Relaxed structures: Sn3SiC4

Biaxial strain was applied to Sn3SiC4 in the (001) plane. Positive strain is tensile. Indices refer to the conventional cell of the ordered crystal (P-43m). The atoms and the rest of the lattice relaxed, so that the only stress is the imposed one.

Sn3SiC4 (P-43m), -2.4% biaxial strain in the (001) plane, relaxed in PBE:
{"group": "P-42m", "cell": {"a": 4.784, "c": 4.998}, "sites": [["C", "4n", 0.2283, 0.2283, 0.271], ["Si", "1c", 0, 0, 0.5], ["Sn", "1b", 0.5, 0.5, 0.5], ["Sn", "2e", 0, 0.5, 0]]}

Sn3SiC4 (P-43m), -1.2% biaxial strain in the (001) plane, relaxed in PBE:
{"group": "P-42m", "cell": {"a": 4.843, "c": 4.95}, "sites": [["C", "4n", 0.2284, 0.2284, 0.2712], ["Si", "1c", 0, 0, 0.5], ["Sn", "1b", 0.5, 0.5, 0.5], ["Sn", "2e", 0, 0.5, 0]]}

Sn3SiC4 (P-43m), +1.2% biaxial strain in the (001) plane, relaxed in PBE:
{"group": "P-42m", "cell": {"a": 4.96, "c": 4.851}, "sites": [["C", "4n", 0.2288, 0.2288, 0.2716], ["Si", "1c", 0, 0, 0.5], ["Sn", "1b", 0.5, 0.5, 0.5], ["Sn", "2e", 0, 0.5, 0]]}

Sn3SiC4 (P-43m), +2.4% biaxial strain in the (001) plane, relaxed in PBE:
{"group": "P-42m", "cell": {"a": 5.019, "c": 4.8}, "sites": [["C", "4n", 0.2289, 0.2289, 0.2718], ["Si", "1c", 0, 0, 0.5], ["Sn", "1b", 0.5, 0.5, 0.5], ["Sn", "2e", 0, 0.5, 0]]}

Sn3SiC4 (P-43m), +2.4% biaxial strain in the (001) plane, other dimensions held, relaxed in PBE:
{"group": "P-42m", "cell": {"a": 5.019, "c": 4.902}, "sites": [["C", "4n", 0.2288, 0.2288, 0.2715], ["Si", "1c", 0, 0, 0.5], ["Sn", "1b", 0.5, 0.5, 0.5], ["Sn", "2e", 0, 0.5, 0]]}
